In3AuAl3Ge2 (P-62m)

In3AuAl3Ge2 was derived from Mg3CuAl3Ge2 (P-62m) by replacing Mg by In, then replacing Cu by Au.

How was it computed?
The geometry is from r2SCAN (our DFT code, 500 eV cutoff) under symmetry constraints. Values from PBEsol (our DFT code) and the machine-learned potential MACE-MPA-0 follow a separate relaxation.

Computing times, on virtual CPUs of a shared AMD EPYC server
Method | k-points | One run
r2SCAN (our DFT code) | 5×5×8 | 46 s on 1 CPU
PBEsol (our DFT code) | 5×5×8 | 33 s on 1 CPU
r2SCAN+rVV10 (VASP) | 5×5×8 | not given
MS-PBEl (VASP) | 5×5×8 | not given
HSE06 (our DFT code) | 5×5×8 | 62 s on 6 CPUs
MACE-MPA-0 | n/a | under 1 s on 1 CPU
One run is the wall time to compute the 9-atom cell from scratch, at fixed geometry with those k-points, plus any analysis of its bands, orbitals and charges, which differs between methods.

r2SCAN: This metal's shear constants change too much with the k-mesh or smearing to give. The density of states is a broadened average over interpolated bands, and can be 20% or more from the value at the Fermi level itself.

What does the calculation predict?
Property | Method and value
Formation energy (eV/atom) | r2SCAN gives 0.001, PBEsol gives −0.053, MACE-MPA-0 gives −0.016
Volume per atom (Å³) | r2SCAN gives 19.98, PBEsol gives 19.74, MACE-MPA-0 gives 20.93
Bulk modulus (GPa) | r2SCAN gives 72, PBEsol gives 73, MACE-MPA-0 gives 57
Density of states at E_F (states/eV per atom) | r2SCAN gives 0.33, PBEsol gives 0.36

It has no band gap in r2SCAN. It has none in HSE06 either. With 7×7×10 k-points in place of 5×5×8, r2SCAN gives a density of states at E_F of 0.37 states/eV per atom.

What is known of its stability?
At 0 K, PBEsol finds no imaginary vibration at the zone centre.

Where are the atoms?
The crystal is hexagonal (P-62m). Its primitive cell in POSCAR format:
In3AuAl3Ge2
1.0
6.9816 0 0
-3.4908 6.0463 0
0 0 4.2599
In Al Au Ge
3 3 1 2
Direct
0 0.5928 0
0.5928 0 0
0.4072 0.4072 0
0 0.2468 0.5
0.2468 0 0.5
0.7532 0.7532 0.5
0 0 0
0.6667 0.3333 0.5
0.3333 0.6667 0.5